Relaxed structures from a DFT study of InGaZnO4 (R3m) with Al on 6.25% of the In sites (7.7×10²⁰ cm⁻³); crystal with Ga and Zn in separate layers, periodic array of neutral dopants, at the undoped r2SCAN lattice

They can include metastable forms, forms that only their symmetry keeps from distorting, and reference structures, such as a clean host or a free molecule. Many lattices were held, and may come from another functional.

A doped cell (1 Al, 16 Ga, 15 In, 64 O and 16 Zn atoms), relaxed in r2SCAN on the undoped crystal's lattice:
112
Lattice="-6.6213 3.8228 8.5883 6.6213 3.8228 8.5883 0 7.6456 -8.5883" pbc="T T T"
O -0.01 7.635 -6.051
O -0.016 3.836 -4.105
O 1.636 6.697 -4.105
O -0.011 9.551 -4.1
O 3.311 9.558 -4.102
In -0.06 7.643 -3.056
O -0.023 5.747 -1.994
O -1.835 8.498 -2.047
O 1.625 8.588 -1.987
Zn -1.685 8.584 -0.073
Zn 1.651 2.864 -0.007
Zn -0.011 5.741 -0.014
Zn 3.311 5.74 -0.007
Zn 1.646 8.603 -0.018
Zn -3.311 11.455 -0.014
Zn 3.311 11.468 0.02
O -1.673 4.789 0.545
O -0.018 7.656 0.545
O -4.966 10.492 0.545
O -1.656 10.492 0.545
O 1.634 10.5 0.548
O 4.987 10.5 0.548
O -0.009 1.906 0.561
O 1.648 4.783 0.554
O -3.311 7.646 0.577
O 3.311 7.656 0.561
O 3.311 11.468 2.37
Ga -0.009 1.906 2.529
O -1.669 2.864 2.537
O 1.65 2.864 2.512
Ga -1.665 4.78 2.524
Ga 1.652 4.78 2.53
O -3.311 5.736 2.531
O -0.006 5.738 2.51
O 3.311 5.74 2.512
Ga -3.311 7.646 2.532
Ga -0.006 7.653 2.524
Ga 3.311 7.656 2.529
O -4.964 8.6 2.531
O -1.657 8.6 2.531
O 1.651 8.615 2.537
O 4.97 8.615 2.537
Ga -4.969 10.504 2.524
Ga -1.652 10.504 2.524
Ga 1.675 10.524 2.539
Ga 4.946 10.524 2.539
O -3.311 11.461 2.51
O 0.01 11.458 2.537
O -4.963 4.758 4.484
O -1.659 4.758 4.484
O 1.656 4.778 4.486
O 4.965 4.778 4.486
O -3.311 7.646 4.491
O 0.016 7.659 4.484
O 3.311 7.658 4.489
O -1.636 10.52 4.484
O 1.832 10.615 4.501
O 4.789 10.615 4.501
O 3.311 13.176 4.501
O 0.011 13.374 4.489
In -1.687 2.817 5.532
In -3.311 5.727 5.546
In -0.001 5.735 5.55
In -4.973 8.605 5.546
In -1.649 8.605 5.546
In 1.683 8.654 5.532
In 4.938 8.654 5.532
In -3.311 11.468 5.55
In 0.06 11.466 5.532
Al 3.311 11.468 5.539
In 1.65 2.864 5.563
In 3.311 5.741 5.563
O 3.311 9.765 6.541
O 1.835 12.32 6.541
O -3.311 3.796 6.594
O -0.027 3.803 6.601
O 3.311 3.823 6.622
O -4.968 6.689 6.61
O -1.653 6.689 6.61
O 1.66 6.723 6.601
O 4.962 6.723 6.601
O -3.311 9.56 6.61
O 0.023 9.57 6.594
O -1.625 12.411 6.601
Zn 3.311 9.591 8.515
Zn 1.685 12.407 8.515
Zn -0.003 3.813 8.57
Zn -1.651 6.687 8.582
Zn 1.662 6.697 8.57
Zn 4.959 6.697 8.57
Zn 0.011 9.564 8.574
Zn -1.646 12.426 8.57
O -3.311 5.726 9.142
O 0.009 5.729 9.149
O 3.311 5.759 9.136
O -1.648 8.605 9.142
O 1.673 8.612 9.134
O 0.018 11.479 9.134
Ga -3.311 5.73 11.118
Ga 0.009 5.729 11.117
Ga 3.311 5.712 11.127
O -1.65 6.687 11.1
O 1.669 6.686 11.126
Ga -1.652 8.603 11.118
Ga 1.665 8.603 11.112
O 0.006 9.561 11.098
Ga 0.006 11.476 11.112
In 1.687 6.639 14.121
In 0.001 9.557 14.138
In -1.65 6.687 14.152
O 0.027 7.625 15.189
Zn 0.003 7.636 17.158
